Relaxed structures: ZnSnP2

One point defect at a time was put into ZnSnP2: P vacancy; Zn-on-P antisite; Zn-on-Sn antisite. The perfect cell has 32 atoms. Its lattice was held, and the atoms relaxed.

A neutral P vacancy in ZnSnP2 (I-42d), 32-atom cell, spin-polarized, relaxed in PBEsol:
{"group": "C2", "cell": {"a": 11.243, "b": 11.243, "c": 12.604, "beta": 116.49}, "sites": [["P", "2a", 0, 0.4458, 0], ["P", "2a", 0, 0.947, 0], ["P", "2b", 0, 0.2008, 0.5], ["P", "4c", 0.1323, 0.437, 0.746], ["P", "4c", 0.1323, 0.9365, 0.7511], ["P", "4c", 0.1357, 0.6798, 0.2544], ["P", "4c", 0.1367, 0.1822, 0.2484], ["P", "4c", 0.2425, 0.4277, 0.5007], ["P", "4c", 0.2492, 0.6726, 0.0007], ["Sn", "4c", 0.0508, 0.5785, 0.3927], ["Sn", "4c", 0.0585, 0.8064, 0.8745], ["Sn", "4c", 0.0638, 0.3112, 0.8737], ["Sn", "4c", 0.0653, 0.0614, 0.3794], ["Zn", "4c", 0.1862, 0.5596, 0.126], ["Zn", "4c", 0.191, 0.0562, 0.1245], ["Zn", "4c", 0.1915, 0.309, 0.6301], ["Zn", "4c", 0.2231, 0.8355, 0.6459]]}

A neutral Zn-on-P antisite in ZnSnP2 (I-42d), 32-atom cell, relaxed in PBEsol:
32
Lattice="5.6216 -5.6216 0 -5.6216 -5.6216 0 0 5.6216 -11.2813" pbc="T T T"
Sn -2.801 -2.807 -11.247
Sn 2.728 -2.819 -11.231
Zn 0.963 -4.216 -9.871
P -1.238 -1.386 -9.893
P 1.273 1.405 -9.871
P 4.383 -1.425 -9.849
Sn -2.894 0.008 -8.511
Sn 2.821 -0.004 -8.495
Zn 0.037 2.8 -8.414
Zn -0.228 -2.655 -8.274
P 1.45 -1.569 -7.073
P -1.382 1.482 -7.083
P -1.43 -4.145 -6.993
P -4.141 -1.611 -7.005
Zn 2.892 -2.824 -5.676
Sn 0.064 -5.666 -5.643
Zn -2.794 -2.849 -5.551
Sn 0.039 -0.001 -5.647
P 1.567 -4.175 -4.288
P -1.512 -7.027 -4.23
P -4.055 -4.257 -4.173
P -1.491 -1.405 -4.23
Zn 2.828 -5.583 -2.91
Sn 0.064 -8.388 -2.817
Zn -2.73 -5.608 -2.785
Sn 0.039 -2.81 -2.814
P 1.48 -6.821 -1.456
P 4.192 -4.288 -1.468
P -1.382 -4.292 -1.378
P 1.45 -1.242 -1.388
Zn -0.228 -0.156 -0.187
Zn 0.037 -5.611 -0.047

A neutral Zn-on-Sn antisite in ZnSnP2 (I-42d), 32-atom cell, relaxed in PBEsol:
{"group": "I-4", "cell": {"a": 7.95, "c": 22.563}, "sites": [["P", "8g", 0.0116, 0.2624, 0.0632], ["P", "8g", 0.0118, 0.7637, 0.3122], ["P", "8g", 0.0126, 0.2626, 0.5632], ["P", "8g", 0.0139, 0.7487, 0.8084], ["Sn", "2a", 0, 0, 0], ["Sn", "2b", 0, 0, 0.5], ["Sn", "2c", 0, 0.5, 0.25], ["Sn", "8g", 0.2429, 0.2504, 0.8726], ["Zn", "2d", 0, 0.5, 0.75], ["Zn", "4e", 0, 0, 0.2477], ["Zn", "4f", 0, 0.5, 0.0001], ["Zn", "8g", 0.2447, 0.7513, 0.8733]]}
